Relaxed structures: Zr4InC2Se

In Zr4InC2Se, every C atom was replaced by B or O. Each began in the structure of Zr4InC2Se, and the atoms and the lattice relaxed within its symmetry.

Zr4InC2Se (P-6m2), relaxed in vdW-DF3-opt1 (Quantum ESPRESSO):
{"group": "P-6m2", "cell": {"a": 3.396, "c": 13.714}, "sites": [["C", "2h", "1/3", "2/3", 0.2679], ["In", "1e", "2/3", "1/3", 0], ["Se", "1b", 0, 0, 0.5], ["Zr", "2g", 0, 0, 0.1802], ["Zr", "2i", "2/3", "1/3", 0.3583]]}

Zr4InC2Se (P-6m2), relaxed in LDA (VASP):
{"group": "P-6m2", "cell": {"a": 3.366, "c": 13.595}, "sites": [["C", "2h", "1/3", "2/3", 0.2676], ["In", "1e", "2/3", "1/3", 0], ["Se", "1b", 0, 0, 0.5], ["Zr", "2g", 0, 0, 0.1798], ["Zr", "2i", "2/3", "1/3", 0.3586]]}

Zr4InB2Se (P-6m2), relaxed in PBEsol (our DFT code):
{"group": "P-6m2", "cell": {"a": 3.48, "c": 13.828}, "sites": [["B", "2h", "1/3", "2/3", 0.2696], ["In", "1e", "2/3", "1/3", 0], ["Se", "1b", 0, 0, 0.5], ["Zr", "2g", 0, 0, 0.1772], ["Zr", "2i", "2/3", "1/3", 0.3635]]}

Zr4InB2Se (P-6m2), relaxed in vdW-DF3-opt1 (Quantum ESPRESSO):
{"group": "P-6m2", "cell": {"a": 3.491, "c": 13.845}, "sites": [["B", "2h", "1/3", "2/3", 0.2691], ["In", "1e", "2/3", "1/3", 0], ["Se", "1b", 0, 0, 0.5], ["Zr", "2g", 0, 0, 0.1766], ["Zr", "2i", "2/3", "1/3", 0.3628]]}

Zr4InB2Se (P-6m2), relaxed in LDA (VASP):
{"group": "P-6m2", "cell": {"a": 3.46, "c": 13.71}, "sites": [["B", "2h", "1/3", "2/3", 0.2689], ["In", "1e", "2/3", "1/3", 0], ["Se", "1b", 0, 0, 0.5], ["Zr", "2g", 0, 0, 0.1758], ["Zr", "2i", "2/3", "1/3", 0.3632]]}

Zr4InO2Se (P-6m2), relaxed in PBEsol (our DFT code):
{"group": "P-6m2", "cell": {"a": 3.374, "c": 13.269}, "sites": [["In", "1e", "2/3", "1/3", 0], ["O", "2h", "1/3", "2/3", 0.2652], ["Se", "1b", 0, 0, 0.5], ["Zr", "2g", 0, 0, 0.1796], ["Zr", "2i", "2/3", "1/3", 0.3556]]}

Zr4InO2Se (P-6m2), relaxed in vdW-DF3-opt1 (Quantum ESPRESSO):
{"group": "P-6m2", "cell": {"a": 3.398, "c": 13.238}, "sites": [["In", "1e", "2/3", "1/3", 0], ["O", "2h", "1/3", "2/3", 0.265], ["Se", "1b", 0, 0, 0.5], ["Zr", "2g", 0, 0, 0.1793], ["Zr", "2i", "2/3", "1/3", 0.3548]]}

Zr4InO2Se (P-6m2), relaxed in LDA (VASP):
{"group": "P-6m2", "cell": {"a": 3.357, "c": 13.14}, "sites": [["In", "1e", "2/3", "1/3", 0], ["O", "2h", "1/3", "2/3", 0.2648], ["Se", "1b", 0, 0, 0.5], ["Zr", "2g", 0, 0, 0.1792], ["Zr", "2i", "2/3", "1/3", 0.355]]}

Zr4InB2Se (P-6m2), held on the lattice of Zr4InC2Se, relaxed in r2SCAN (our DFT code):
{"group": "P-6m2", "cell": {"a": 3.421, "c": 13.793}, "sites": [["B", "2h", "1/3", "2/3", 0.2684], ["In", "1e", "2/3", "1/3", 0], ["Se", "1b", 0, 0, 0.5], ["Zr", "2g", 0, 0, 0.1746], ["Zr", "2i", "2/3", "1/3", 0.3623]]}

Zr4InB2Se (P-6m2), held on the lattice of Zr4InC2Se, relaxed in PBEsol (our DFT code):
{"group": "P-6m2", "cell": {"a": 3.383, "c": 13.696}, "sites": [["B", "2h", "1/3", "2/3", 0.268], ["In", "1e", "2/3", "1/3", 0], ["Se", "1b", 0, 0, 0.5], ["Zr", "2g", 0, 0, 0.1741], ["Zr", "2i", "2/3", "1/3", 0.3632]]}

Zr4InB2Se (P-6m2), held on the lattice of Zr4InC2Se, relaxed in vdW-DF3-opt1 (Quantum ESPRESSO):
{"group": "P-6m2", "cell": {"a": 3.396, "c": 13.713}, "sites": [["B", "2h", "1/3", "2/3", 0.2675], ["In", "1e", "2/3", "1/3", 0], ["Se", "1b", 0, 0, 0.5], ["Zr", "2g", 0, 0, 0.1736], ["Zr", "2i", "2/3", "1/3", 0.3625]]}

Zr4InB2Se (P-6m2), held on the lattice of Zr4InC2Se, relaxed in LDA (VASP):
{"group": "P-6m2", "cell": {"a": 3.366, "c": 13.596}, "sites": [["B", "2h", "1/3", "2/3", 0.2673], ["In", "1e", "2/3", "1/3", 0], ["Se", "1b", 0, 0, 0.5], ["Zr", "2g", 0, 0, 0.173], ["Zr", "2i", "2/3", "1/3", 0.3629]]}
